Hexagonal PdAg2Ga from first principles

This crystal was modelled from PdAg2In (P-6m2; itself made from Ag by substitution) by replacing In by Ga.

We optimised the atoms and lattice with plane-wave PBEsol, keeping the symmetry. For comparison we relaxed it with the machine-learned potential PET-OMAD-S.

Computing times, on virtual CPUs of a shared Intel Xeon (Granite Rapids) server
Method | k-points | One run
PBEsol | 15×15×4 | 41 s on 1 CPU
PET-OMAD-S | n/a | under 1 s on 1 CPU
One run is the wall time to compute the 4-atom cell from scratch, at fixed geometry with those k-points, plus any analysis of its bands, orbitals and charges, which differs between methods.

In a related crystal, the resistivity from phonons at 300 K (mean over directions) still moved with denser meshes of phonons and over the Fermi surface. The plasma energy is the unscreened one, from the bands' slopes on the Fermi surface, which was sampled on a fine grid of its own, and not on the k-mesh. It is not the plasmon's energy, which is shifted by transitions between bands. Among metals that have been measured, Drude fits to optical data mostly come within 10% of such values for simple and noble metals. They are up to about 40% lower for transition metals and their compounds, and lower still for strongly correlated ones. The mean over directions is a root mean square. The resistivity is only the part that phonons cause in a perfect, ordered crystal, by the Boltzmann equation with harmonic phonons and no thermal expansion. In tests, half of 39 compounds measured 1.2 to 2 times PBEsol's, in part from their defects. A third measured more, carbides often several times as much, and a few somewhat less. The mean over directions is the inverse of the mean conductivity, and is near a polycrystal's value.

Property | Method and value
Formation energy (eV/atom) | PBEsol gives −0.048, PET-OMAD-S gives −0.041
Volume per atom (Å³) | PBEsol gives 15.88, PET-OMAD-S gives 15.85
Resistivity from phonons at 300 K (mean over directions), in μΩ cm | PBEsol gives 5.28
Drude plasma energy (mean over directions), in eV | PBEsol gives 6.83

It has no band gap in PBEsol.

At 0 K, PBEsol finds no imaginary vibration in a supercell of 72 atoms.

The crystal is hexagonal (P-6m2). Its primitive cell in extended XYZ format, in Å:
4
Lattice="2.8603 0 0 -1.4301 2.4771 0 0 0 8.9652" pbc="T T T"
Pd 0 1.651 4.483
Ag 1.43 0.826 6.752
Ag 1.43 0.826 2.213
Ga 0 0 0